Relaxed structures: La2CuO4

A uniaxial stress strained La2CuO4 along [110]. Positive strain is tensile. Indices refer to the conventional cell of the ordered crystal (I4/mmm). The atoms and the rest of the lattice relaxed, so that the only stress is the imposed one.

La2CuO4 (I4/mmm), +1.2% uniaxial strain along [110], relaxed in PBEsol (Quantum ESPRESSO) (doubtful):
{"group": "Fmmm", "cell": {"a": 5.59, "b": 5.672, "c": 12.468}, "sites": [["Cu", "4a", 0, 0, 0], ["La", "8i", 0, 0, 0.3516], ["O", "8e", 0.25, 0.25, 0], ["O", "8f", 0.25, 0.25, 0.25]]}

La2CuO4 (I4/mmm), +2.4% uniaxial strain along [110], relaxed in PBEsol (Quantum ESPRESSO) (doubtful):
{"group": "Fmmm", "cell": {"a": 5.575, "b": 5.74, "c": 12.431}, "sites": [["Cu", "4a", 0, 0, 0], ["La", "8i", 0, 0, 0.3514], ["O", "8e", 0.25, 0.25, 0], ["O", "8f", 0.25, 0.25, 0.25]]}

La2CuO4 (I4/mmm), +3.6% uniaxial strain along [110], relaxed in PBEsol (Quantum ESPRESSO) (doubtful):
{"group": "Fmmm", "cell": {"a": 5.56, "b": 5.807, "c": 12.392}, "sites": [["Cu", "4a", 0, 0, 0], ["La", "8i", 0, 0, 0.3512], ["O", "8e", 0.25, 0.25, 0], ["O", "8f", 0.25, 0.25, 0.25]]}

La2CuO4 (I4/mmm), +3.6% uniaxial strain along [110], other dimensions held, relaxed in PBEsol (Quantum ESPRESSO) (doubtful):
{"group": "Fmmm", "cell": {"a": 5.605, "b": 5.807, "c": 12.507}, "sites": [["Cu", "4a", 0, 0, 0], ["La", "8i", 0, 0, 0.3507], ["O", "8e", 0.25, 0.25, 0], ["O", "8f", 0.25, 0.25, 0.25]]}
